Relaxed structures: ZrTiTe3

Films of ZrTiTe3 with (010) faces were cut to different thicknesses. Each has the bulk's composition, and bare surfaces. Indices refer to the conventional cell of the ordered crystal (P21/m). The in-plane lattice was held at the bulk's, and all atoms relaxed.

ZrTiTe3 (P21/m), relaxed in r2SCAN+D3(BJ)-ATM:
{"group": "P2_1/m", "cell": {"a": 7.114, "b": 3.93, "c": 9.855, "beta": 104.57}, "sites": [["Te", "2e", 0.0193, 0.25, 0.8056], ["Te", "2e", 0.2491, 0.25, 0.5034], ["Te", "2e", 0.4862, 0.25, 0.1748], ["Ti", "2e", 0.3703, 0.75, 0.349], ["Zr", "2e", 0.223, 0.75, 0.005]]}

The (010) surface of ZrTiTe3 (P21/m), 3.8 Å film, relaxed in r2SCAN:
10
Lattice="9.9049 -0.082 0 -1.7777 6.9711 0 0 0 14.9047" pbc="T T F"
Te 7.596 3.063 5.807
Te 3.46 4.564 5.9
Te 1.721 0.539 6.219
Ti 5.639 4.122 7.352
Zr -1.269 5.243 7.431
Zr 9.396 1.646 7.473
Ti 2.488 2.767 7.553
Te 6.406 6.351 8.685
Te 4.667 2.325 9.005
Te 0.531 3.827 9.098

The (010) surface of ZrTiTe3 (P21/m), 3.8 Å film, relaxed in PBEsol:
10
Lattice="9.8749 -0.0028 0 -1.7186 6.7269 0 0 0 14.9047" pbc="T T F"
Te 7.586 2.986 5.776
Te 3.449 4.553 5.955
Te 1.751 0.562 6.266
Ti 5.623 3.98 7.318
Zr -1.211 5.047 7.408
Zr 9.367 1.678 7.497
Ti 2.533 2.745 7.587
Te 6.405 6.162 8.639
Te 4.708 2.172 8.95
Te 0.57 3.738 9.129

The (010) surface of ZrTiTe3 (P21/m), 3.8 Å film, relaxed in r2SCAN+D3(BJ)-ATM:
10
Lattice="9.8571 -0.0562 0 -1.7516 6.8926 0 0 0 14.9047" pbc="T T F"
Te 7.562 3.051 5.785
Te 3.431 4.593 5.94
Te 1.716 0.544 6.194
Ti 5.619 4.089 7.353
Zr -1.239 5.185 7.43
Zr 9.345 1.652 7.475
Ti 2.487 2.748 7.552
Te 6.39 6.293 8.711
Te 4.675 2.244 8.965
Te 0.544 3.786 9.12

The (010) surface of ZrTiTe3 (P21/m), 5.7 Å film, relaxed in r2SCAN:
15
Lattice="9.9049 -0.082 0 -1.7777 6.9711 0 0 0 16.8095" pbc="T T F"
Te 1.505 0.236 6.077
Te 3.89 4.628 6.155
Te 7.414 3.766 6.251
Zr 9.276 1.79 6.945
Ti 2.865 2.426 7.033
Te 4.846 1.359 8.405
Te 0.965 3.801 8.405
Ti 5.414 4.068 8.405
Zr 8.477 5.342 8.405
Te 6.045 6.838 8.405
Ti 2.865 2.426 9.777
Zr 9.276 1.79 9.864
Te 7.414 3.766 10.558
Te 1.505 0.236 10.732
Te 3.89 4.628 10.654

The (010) surface of ZrTiTe3 (P21/m), 5.7 Å film, relaxed in PBEsol:
15
Lattice="9.8749 -0.0028 0 -1.7186 6.7269 0 0 0 16.8095" pbc="T T F"
Te 1.513 0.175 6.041
Te 3.908 4.532 6.196
Te 7.356 3.695 6.303
Zr 9.344 1.859 6.965
Ti 2.846 2.323 7.043
Te 7.808 0.005 8.405
Te 4.817 1.239 8.405
Te 1.058 3.793 8.405
Ti 5.369 3.938 8.405
Zr 8.52 5.258 8.405
Zr 9.344 1.859 9.844
Ti 2.846 2.323 9.767
Te 7.356 3.695 10.507
Te 3.908 4.532 10.613
Te 1.513 0.175 10.769

The (010) surface of ZrTiTe3 (P21/m), 5.7 Å film, relaxed in r2SCAN+D3(BJ)-ATM:
15
Lattice="9.8571 -0.0562 0 -1.7516 6.8926 0 0 0 16.8095" pbc="T T F"
Te 1.519 0.21 6.07
Te 7.37 3.74 6.249
Te 3.865 4.619 6.163
Zr 9.253 1.796 6.945
Ti 2.858 2.404 7.029
Te 4.826 1.334 8.405
Te 0.983 3.783 8.405
Ti 5.387 4.041 8.405
Zr 8.45 5.302 8.405
Te 6.026 6.794 8.405
Ti 2.858 2.404 9.781
Zr 9.253 1.796 9.864
Te 7.37 3.74 10.56
Te 3.865 4.619 10.646
Te 1.519 0.21 10.74

The (010) surface of ZrTiTe3 (P21/m), 7.6 Å film, relaxed in r2SCAN:
20
Lattice="9.9049 -0.082 0 -1.7777 6.9711 0 0 0 18.7142" pbc="T T F"
Te 1.581 0.207 5.995
Te 3.713 4.609 5.969
Te 7.445 3.699 6.081
Zr 9.39 1.804 6.885
Ti 2.684 2.478 6.991
Ti 5.42 4.274 8.126
Zr 8.495 5.401 8.226
Te 7.915 0.037 8.393
Te 4.55 1.65 8.593
Te 0.862 3.502 8.689
Te 7.265 3.387 10.025
Te 3.577 5.239 10.122
Te 0.213 6.852 10.321
Zr -0.368 1.488 10.489
Ti 2.707 2.615 10.588
Ti 5.443 4.411 11.723
Zr -1.263 5.085 11.83
Te 0.682 3.191 12.633
Te 4.414 2.281 12.746
Te 6.546 6.682 12.719

The (010) surface of ZrTiTe3 (P21/m), 7.6 Å film, relaxed in PBEsol:
20
Lattice="9.8749 -0.0028 0 -1.7186 6.7269 0 0 0 18.7142" pbc="T T F"
Te 1.6 0.098 6.069
Te 3.705 4.478 6.066
Te 7.353 3.578 6.24
Zr 9.397 1.783 6.944
Ti 2.77 2.314 7.06
Ti 5.356 4.135 8.223
Zr 8.522 5.261 8.334
Te 7.846 0.083 8.402
Te 4.641 1.523 8.64
Te 0.944 3.444 8.648
Te 7.213 3.28 10.066
Te 3.515 5.201 10.074
Te 0.311 6.641 10.313
Zr -0.366 1.464 10.381
Ti 2.8 2.59 10.491
Ti 5.386 4.41 11.654
Zr -1.241 4.941 11.771
Te 0.803 3.146 12.474
Te 4.451 2.246 12.648
Te 6.556 6.626 12.645

The (010) surface of ZrTiTe3 (P21/m), 7.6 Å film, relaxed in r2SCAN+D3(BJ)-ATM:
20
Lattice="9.8571 -0.0562 0 -1.7516 6.8926 0 0 0 18.7142" pbc="T T F"
Te 1.602 0.176 6.007
Te 3.678 4.626 6
Te 7.394 3.671 6.099
Zr 9.361 1.8 6.88
Ti 2.688 2.461 6.981
Ti 5.387 4.249 8.141
Zr 8.47 5.365 8.241
Te 7.861 0.068 8.394
Te 4.547 1.622 8.579
Te 0.877 3.472 8.683
Te 7.229 3.364 10.031
Te 3.559 5.215 10.135
Te 0.245 6.769 10.321
Zr -0.364 1.472 10.473
Ti 2.718 2.588 10.573
Ti 5.417 4.376 11.733
Zr -1.255 5.036 11.834
Te 0.712 3.165 12.615
Te 4.427 2.21 12.715
Te 6.503 6.66 12.707

The (010) surface of ZrTiTe3 (P21/m), 9.5 Å film, relaxed in r2SCAN:
25
Lattice="9.9049 -0.082 0 -1.7777 6.9711 0 0 0 20.619" pbc="T T F"
Te 1.552 0.233 6.03
Te 3.727 4.611 6.018
Te 7.411 3.636 6.188
Zr 9.366 1.782 6.981
Ti 2.814 2.437 7.066
Ti 5.365 4.201 8.166
Zr 8.477 5.348 8.275
Te 7.871 -0.04 8.363
Te 4.752 1.534 8.504
Te 0.933 3.657 8.522
Zr 9.454 1.544 10.309
Ti 2.85 2.575 10.309
Te 7.259 3.592 10.309
Te 3.785 5.094 10.309
Te 0.08 6.889 10.309
Te 4.752 1.534 12.115
Te 0.933 3.657 12.097
Te 7.871 -0.04 12.256
Zr 8.477 5.348 12.344
Ti 5.365 4.201 12.453
Zr 9.366 1.782 13.638
Ti 2.814 2.437 13.553
Te 7.411 3.636 14.431
Te 1.552 0.233 14.588
Te 3.727 4.611 14.601

The (010) surface of ZrTiTe3 (P21/m), 9.5 Å film, relaxed in PBEsol:
25
Lattice="9.8749 -0.0028 0 -1.7186 6.7269 0 0 0 20.619" pbc="T T F"
Te 1.587 0.137 6.138
Te 3.713 4.535 6.113
Te 7.352 3.557 6.33
Zr 9.398 1.801 7.04
Ti 2.845 2.336 7.13
Ti 5.304 4.096 8.246
Te 7.837 0.057 8.419
Zr 8.503 5.224 8.393
Te 4.791 1.451 8.556
Te 1.01 3.596 8.553
Zr 9.451 1.629 10.309
Ti 2.909 2.553 10.309
Te 7.175 3.49 10.309
Te 3.762 5.077 10.309
Te 0.183 6.693 10.309
Te 4.791 1.451 12.063
Te 1.01 3.596 12.066
Te 7.837 0.057 12.2
Zr 8.503 5.224 12.226
Ti 5.304 4.096 12.373
Ti 2.845 2.336 13.489
Zr 9.398 1.801 13.579
Te 7.352 3.557 14.289
Te 1.587 0.137 14.481
Te 3.713 4.535 14.506

The (010) surface of ZrTiTe3 (P21/m), 9.5 Å film, relaxed in r2SCAN+D3(BJ)-ATM:
25
Lattice="9.8571 -0.0562 0 -1.7516 6.8926 0 0 0 20.619" pbc="T T F"
Te 1.574 0.196 6.043
Te 3.694 4.612 6.041
Te 7.366 3.611 6.203
Zr 9.341 1.781 6.977
Ti 2.813 2.412 7.061
Ti 5.336 4.178 8.178
Zr 8.452 5.309 8.292
Te 7.825 -0.003 8.376
Te 4.739 1.512 8.511
Te 0.948 3.623 8.528
Zr 9.417 1.557 10.309
Ti 2.853 2.558 10.309
Te 7.213 3.563 10.309
Te 3.761 5.08 10.309
Te 0.118 6.807 10.309
Te 4.739 1.512 12.108
Te 0.948 3.623 12.091
Te 7.825 -0.003 12.243
Zr 8.452 5.309 12.327
Ti 5.336 4.178 12.441
Zr 9.341 1.781 13.642
Ti 2.813 2.412 13.558
Te 7.366 3.611 14.416
Te 1.574 0.196 14.576
Te 3.694 4.612 14.578
